Relaxed structures: ScZrPtPd

Films of ScZrPtPd with (110) faces were cut to different thicknesses. Each has the bulk's composition, and bare surfaces. The in-plane lattice was held at the bulk's, and all atoms relaxed.

ScZrPtPd (F-43m), relaxed in PBEsol:
{"group": "F-43m", "cell": {"a": 6.574}, "sites": [["Pd", "4c", 0.25, 0.25, 0.25], ["Pt", "4d", 0.25, 0.25, 0.75], ["Sc", "4a", 0, 0, 0], ["Zr", "4b", 0, 0, 0.5]]}

The (110) surface of ScZrPtPd (F-43m), 4.6 Å film, relaxed in r2SCAN:
8
Lattice="6.6305 0 0 0 4.6885 0 0 0 15.3249" pbc="T T F"
Sc 3.284 2.344 6.39
Zr 0.035 2.344 6.524
Pd 5.045 0 6.701
Pt 1.582 0 6.819
Pt 4.897 2.344 8.506
Pd 1.73 2.344 8.624
Zr 3.351 0 8.801
Sc 6.599 0 8.935

The (110) surface of ScZrPtPd (F-43m), 4.6 Å film, relaxed in PBEsol:
8
Lattice="6.5741 0 0 0 4.6486 0 0 0 15.3249" pbc="T T F"
Sc 3.258 2.324 6.384
Zr 0.032 2.324 6.522
Pd 5.005 0 6.719
Pt 1.566 0 6.822
Pt 4.854 2.324 8.503
Pd 1.718 2.324 8.605
Zr 3.319 0 8.803
Sc 6.545 0 8.941

The (110) surface of ScZrPtPd (F-43m), 7.0 Å film, relaxed in r2SCAN:
12
Lattice="6.6305 0 0 0 4.6885 0 0 0 17.6499" pbc="T T F"
Sc 3.287 2.344 6.395
Zr 0.009 2.344 6.537
Pt 1.619 0 6.738
Pd 5.006 0 6.692
Zr 3.33 0 8.825
Sc 6.624 0 8.825
Pd 1.72 2.344 8.825
Pt 4.952 2.344 8.825
Pt 1.619 0 10.912
Pd 5.006 0 10.957
Zr 0.009 2.344 11.113
Sc 3.287 2.344 11.255

The (110) surface of ScZrPtPd (F-43m), 7.0 Å film, relaxed in PBEsol:
12
Lattice="6.5741 0 0 0 4.6486 0 0 0 17.6499" pbc="T T F"
Sc 3.26 2.324 6.403
Zr 0.008 2.324 6.567
Pt 1.608 0 6.743
Pd 4.96 0 6.702
Zr 3.3 0 8.825
Sc 6.569 0 8.825
Pd 1.722 2.324 8.825
Pt 4.896 2.324 8.825
Pt 1.608 0 10.907
Pd 4.96 0 10.948
Zr 0.008 2.324 11.083
Sc 3.26 2.324 11.246

The (110) surface of ScZrPtPd (F-43m), 9.3 Å film, relaxed in r2SCAN:
16
Lattice="6.6305 0 0 0 4.6885 0 0 0 19.9748" pbc="T T F"
Sc 3.288 2.344 6.327
Zr 0.011 2.344 6.487
Pt 1.608 0 6.742
Pd 4.994 0 6.694
Pd 1.81 2.344 8.621
Pt 4.871 2.344 8.616
Sc 6.622 0 8.849
Zr 3.319 0 8.852
Zr 0.004 2.344 11.122
Sc 3.306 2.344 11.125
Pt 1.556 0 11.359
Pd 5.125 0 11.354
Pt 4.923 2.344 13.233
Pd 1.679 2.344 13.281
Zr 3.326 0 13.487
Sc 6.603 0 13.648

The (110) surface of ScZrPtPd (F-43m), 9.3 Å film, relaxed in PBEsol:
16
Lattice="6.5741 0 0 0 4.6486 0 0 0 19.9748" pbc="T T F"
Sc 3.26 2.324 6.343
Zr 0.014 2.324 6.494
Pd 4.951 0 6.715
Pt 1.602 0 6.755
Pd 1.77 2.324 8.633
Pt 4.838 2.324 8.603
Zr 3.294 0 8.872
Sc 6.568 0 8.858
Zr 0.007 2.324 11.102
Sc 3.281 2.324 11.117
Pd 5.057 0 11.342
Pt 1.551 0 11.371
Pt 4.889 2.324 13.22
Pd 1.664 2.324 13.26
Zr 3.301 0 13.481
Sc 6.547 0 13.632
